Computed properties of Co2AuSi2 (P4/mbm)

Co2AuSi2 was modelled from Co2CuSi2 (P4/mbm) by replacing Cu by Au.

We optimised the atoms and lattice with plane-wave r2SCAN in our DFT code, keeping the symmetry. We then ran the hybrid HSE06 (our DFT code) on the result. For comparison we relaxed it with PBEsol (our DFT code) and the machine-learned potential MACE-MPA-0.

Computing times, on virtual CPUs of a shared AMD EPYC server
Method | k-points | One run
r2SCAN (our DFT code) | 5×5×12 | 59 s on 1 CPU
PBEsol (our DFT code) | 5×5×12 | 30 s on 1 CPU
SCAN+rVV10 (VASP) | 5×5×12 | not given
LAK (VASP) | 5×5×12 | not given
HSE06 (our DFT code) | 5×5×11 | 43 s on 6 CPUs
MACE-MPA-0 | n/a | under 1 s on 1 CPU
One run is the wall time to compute the 10-atom cell from scratch, at fixed geometry with those k-points, plus any analysis of its bands, orbitals and charges, which differs between methods.

The properties listed below are for a state with no moment on Co. HSE06 tends to make a metal's bands too wide and its moments too large, so a GGA is often nearer to measurement. The density of states is a broadened average over interpolated bands, and can be 20% or more from the value at the Fermi level itself.

{"space_group": "P4/mbm (No. 127)", "abc_angstrom": [6.738, 6.738, 2.655], "angles": [90, 90, 90], "sites": [["Si", "4h", 0.1443, 0.3557, 0.5], ["Co", "4g", 0.3567, 0.1433, 0], ["Au", "2b", 0, 0, 0.5]]}

Property | r2SCAN | HSE06 | PBEsol | MACE-MPA-0
Formation energy (eV/atom) | −0.195 | n/a | −0.407 | −0.257
Volume per atom (Å³) | 12.05 | n/a | 11.98 | 12.37
Bulk modulus (GPa) | n/a | n/a | 218 | 196
Density of states at E_F (states/eV per atom) | 0.31 | 0.21 | 0.33 | n/a
Shear modulus (GPa) | n/a | n/a | 72 | 25
Debye temperature from elasticity (K) | n/a | n/a | 387 | 232
Highest phonon at Γ (cm⁻¹) | n/a | n/a | 414 | 323

It has no band gap in r2SCAN, and the states at the Fermi level are mainly Co d. It has none in HSE06 either.

At 0 K, PBEsol finds an imaginary vibration in a supercell of 200 atoms, which may only come from too few k-points.